Relaxed structures: InGaAl2P4

One point defect at a time was put into InGaAl2P4: Al vacancy; In interstitial. The perfect cell has 32 atoms. Its lattice was held, and the atoms relaxed.

A neutral Al vacancy in InGaAl2P4 (Amm2), 32-atom cell, spin-polarized, relaxed in r2SCAN:
31
Lattice="0 7.9021 0 -7.8892 3.951 5.57 7.8892 3.951 5.57" pbc="T T T"
P 0 3.891 1.389
P 0 7.85 1.435
Al 0 9.789 2.743
Al 0 5.9 2.753
P -2.022 9.747 4.029
P 2.022 9.747 4.029
P -1.953 5.926 4.107
P 1.953 5.926 4.107
In -5.844 3.943 5.531
In 5.844 3.943 5.531
Ga -1.952 7.874 5.489
Ga 1.952 7.874 5.489
Ga -5.925 7.845 5.573
Ga 5.925 7.845 5.573
In -1.5 11.737 5.593
In 1.5 11.737 5.593
P -3.914 7.855 6.917
P 0 7.941 6.892
P 3.914 7.855 6.917
P -3.73 11.782 6.972
P 3.73 11.782 6.972
Al -3.962 9.834 8.312
Al 0 9.794 8.322
Al 3.962 9.834 8.312
Al -3.863 13.755 8.269
Al 3.863 13.755 8.269
P 0 13.393 8.456
P -1.97 9.957 9.619
P 1.97 9.957 9.619
P -1.855 13.691 9.676
P 1.855 13.691 9.676

A neutral Al vacancy in InGaAl2P4 (Amm2), 32-atom cell, spin-polarized, relaxed in PBEsol (doubtful):
31
Lattice="0 7.8851 0 -7.872 3.9425 5.5486 7.872 3.9425 5.5486" pbc="T T T"
P 0 3.878 1.371
P 0 7.828 1.438
Al 0 5.871 2.749
Al 0 9.764 2.755
P -1.95 5.867 4.104
P 1.95 5.867 4.104
P -1.994 9.693 4.081
P 1.994 9.693 4.081
In -5.837 3.962 5.507
In 5.837 3.962 5.507
Ga -5.935 7.842 5.501
Ga -1.95 7.783 5.508
Ga 1.95 7.783 5.508
Ga 5.935 7.842 5.501
In -1.477 11.695 5.628
In 1.477 11.695 5.628
P -3.944 7.84 6.879
P 3.944 7.84 6.879
P -3.73 11.761 6.949
P 3.73 11.761 6.949
P 0 7.795 6.988
Al 0 9.875 8.183
Al -3.898 13.73 8.248
Al 3.898 13.73 8.248
Al -3.958 9.813 8.283
Al 3.958 9.813 8.283
P 0 13.537 8.282
P -1.952 9.937 9.561
P 1.952 9.937 9.561
P -1.844 13.718 9.582
P 1.844 13.718 9.582

A neutral In interstitial in InGaAl2P4 (Amm2), 32-atom cell, relaxed in r2SCAN:
33
Lattice="0 7.9021 0 -7.8892 3.951 5.57 7.8892 3.951 5.57" pbc="T T T"
P -0.07 3.951 1.484
P 0.039 7.902 1.55
Al 0.04 5.932 2.808
Al 3.977 5.94 2.85
Al 0.04 9.872 2.808
Al 3.977 9.864 2.85
P -1.935 5.937 4.087
P 1.993 6.012 4.14
P 1.993 9.792 4.14
P -1.935 9.867 4.087
P -5.839 6.021 4.188
P -5.839 9.783 4.188
Ga -3.896 7.902 4.282
Ga 2.059 7.902 5.54
Ga 5.991 7.902 5.523
In 2.014 3.951 5.563
In 5.978 3.951 5.569
In -5.86 11.853 5.614
In -1.928 11.853 5.616
Ga -6.045 7.902 5.751
In -1.646 7.902 5.807
P 4.023 7.902 6.851
P -3.977 7.902 7.107
P -3.895 11.853 7.143
P 0.067 11.853 7.123
P 3.991 11.853 7.093
P 0.376 7.902 7.226
Al 3.981 6.039 8.27
Al 3.981 9.765 8.27
Al 0.097 9.924 8.445
Al 0.097 13.782 8.445
P -1.911 9.951 9.694
P -1.911 13.755 9.694

A neutral In interstitial in InGaAl2P4 (Amm2), 32-atom cell, relaxed in PBEsol:
33
Lattice="0 7.8851 0 -7.872 3.9425 5.5486 7.872 3.9425 5.5486" pbc="T T T"
P -0.106 3.943 1.491
P 0.038 7.885 1.537
Al 0.02 5.923 2.803
Al 3.967 5.919 2.821
Al 0.02 9.847 2.803
Al 3.967 9.851 2.821
P -1.952 5.948 4.087
P 1.985 5.987 4.113
P -1.952 9.822 4.087
P 1.985 9.783 4.113
P -5.817 6.029 4.188
P -5.817 9.742 4.188
Ga -3.85 7.885 4.294
Ga 2.067 7.885 5.489
Ga 5.978 7.885 5.479
In -5.852 11.828 5.578
In -1.938 11.828 5.583
In 2.014 11.828 5.55
In 5.953 11.828 5.556
Ga -6.057 7.885 5.748
In -1.584 7.885 5.831
P 4.02 7.885 6.796
P -3.957 7.885 7.039
P -3.895 11.828 7.108
P 0.056 11.828 7.083
P 3.979 11.828 7.084
P 0.445 7.885 7.228
Al 3.958 6.043 8.235
Al 3.958 9.727 8.235
Al 0.107 9.912 8.419
Al 0.107 13.743 8.419
P -1.908 9.92 9.648
P -1.908 13.736 9.648
